Relaxed structures: AuCoO2

In AuCoO2, a fraction x of the Au atoms was replaced by Na. Every composition used one cell of 16 atoms with 4 of these sites, and the atoms and the lattice relaxed.

AuCoO2 (P63/mmc), relaxed in HSE06:
{"group": "P6_3/mmc", "cell": {"a": 2.891, "c": 12.065}, "sites": [["Au", "2d", "1/3", "2/3", 0.75], ["Co", "2a", 0, 0, 0], ["O", "4f", "1/3", "2/3", 0.5776]]}

AuCoO2 (started in P63/mmc), relaxed in PBEsol:
{"group": "Cmcm", "cell": {"a": 2.863, "b": 4.956, "c": 12.155}, "sites": [["Au", "4c", 0, 0.3334, 0.25], ["Co", "4a", 0, 0, 0], ["O", "8f", 0, 0.3334, 0.0773]]}

NaAu3Co4O8 (Imm2), relaxed in PBEsol:
{"group": "Imm2", "cell": {"a": 2.865, "b": 24.248, "c": 4.977}, "sites": [["Au", "2a", 0, 0, 0.6658], ["Au", "4d", 0, 0.2505, 0.3333], ["Co", "4d", 0, 0.1251, 0.0029], ["Co", "4d", 0, 0.3752, 0.9978], ["Na", "2b", 0, 0.5, 0.6653], ["O", "4d", 0, 0.0848, 0.666], ["O", "4d", 0, 0.164, 0.3345], ["O", "4d", 0, 0.3367, 0.3321], ["O", "4d", 0, 0.4124, 0.6679]]}

NaAu3Co4O8 (Imm2), relaxed in r2SCAN:
{"group": "Imm2", "cell": {"a": 2.883, "b": 24.301, "c": 4.996}, "sites": [["Au", "2a", 0, 0, 0.3353], ["Au", "4d", 0, 0.2505, 0.6664], ["Co", "4d", 0, 0.125, 0.9969], ["Co", "4d", 0, 0.3753, 0.0021], ["Na", "2b", 0, 0.5, 0.336], ["O", "4d", 0, 0.0843, 0.3345], ["O", "4d", 0, 0.1641, 0.665], ["O", "4d", 0, 0.3365, 0.6676], ["O", "4d", 0, 0.4129, 0.3319]]}

NaAuCo2O4 (C2/m), unstable to distortion according to a learned potential, relaxed in PBEsol (doubtful: two programs disagree under PBEsol):
{"group": "C2/m", "cell": {"a": 24.661, "b": 2.868, "c": 5.0, "beta": 100.95}, "sites": [["Au", "4i", 0.1254, 0.5, 0.9599], ["Co", "2a", 0, 0, 0], ["Co", "2d", 0, 0.5, 0.5], ["Co", "4i", 0.2496, 0, 0.2547], ["Na", "4i", 0.1244, 0, 0.4595], ["O", "4i", 0.0368, 0, 0.3651], ["O", "4i", 0.0405, 0.5, 0.8737], ["O", "4i", 0.2102, 0.5, 0.045], ["O", "4i", 0.2124, 0, 0.5485]]}

NaAuCo2O4 (C2/m), unstable to distortion according to a learned potential, relaxed in r2SCAN (doubtful: two programs disagree under PBEsol):
{"group": "C2/m", "cell": {"a": 24.732, "b": 2.882, "c": 4.997, "beta": 101.05}, "sites": [["Au", "4i", 0.1253, 0.5, 0.961], ["Co", "2a", 0, 0, 0], ["Co", "2d", 0, 0.5, 0.5], ["Co", "4i", 0.2496, 0, 0.2547], ["Na", "4i", 0.1245, 0, 0.461], ["O", "4i", 0.0375, 0, 0.3662], ["O", "4i", 0.0408, 0.5, 0.875], ["O", "4i", 0.2097, 0.5, 0.045], ["O", "4i", 0.2119, 0, 0.5478]]}

Na3AuCo4O8 (Imm2), relaxed in PBEsol:
{"group": "Imm2", "cell": {"a": 2.876, "b": 22.438, "c": 4.998}, "sites": [["Au", "2b", 0, 0.5, 0.3755], ["Co", "4d", 0, 0.1343, 0.0438], ["Co", "4d", 0, 0.3652, 0.0388], ["Na", "2a", 0, 0, 0.3759], ["Na", "4d", 0, 0.2501, 0.3754], ["O", "4d", 0, 0.0947, 0.3742], ["O", "4d", 0, 0.1777, 0.7096], ["O", "4d", 0, 0.3221, 0.7071], ["O", "4d", 0, 0.4083, 0.3755]]}

Na3AuCo4O8 (Imm2), relaxed in r2SCAN:
{"group": "Imm2", "cell": {"a": 2.879, "b": 22.553, "c": 4.989}, "sites": [["Au", "2b", 0, 0.5, 0.3768], ["Co", "4d", 0, 0.1342, 0.0437], ["Co", "4d", 0, 0.3653, 0.0388], ["Na", "2a", 0, 0, 0.3775], ["Na", "4d", 0, 0.2501, 0.3747], ["O", "4d", 0, 0.0938, 0.3738], ["O", "4d", 0, 0.1782, 0.7094], ["O", "4d", 0, 0.3216, 0.7067], ["O", "4d", 0, 0.4091, 0.376]]}

NaCoO2 (P63/mmc), relaxed in PBEsol:
{"group": "P6_3/mmc", "cell": {"a": 2.886, "c": 10.329}, "sites": [["Co", "2a", 0, 0, 0], ["Na", "2d", "1/3", "2/3", 0.75], ["O", "4f", "1/3", "2/3", 0.0931]]}
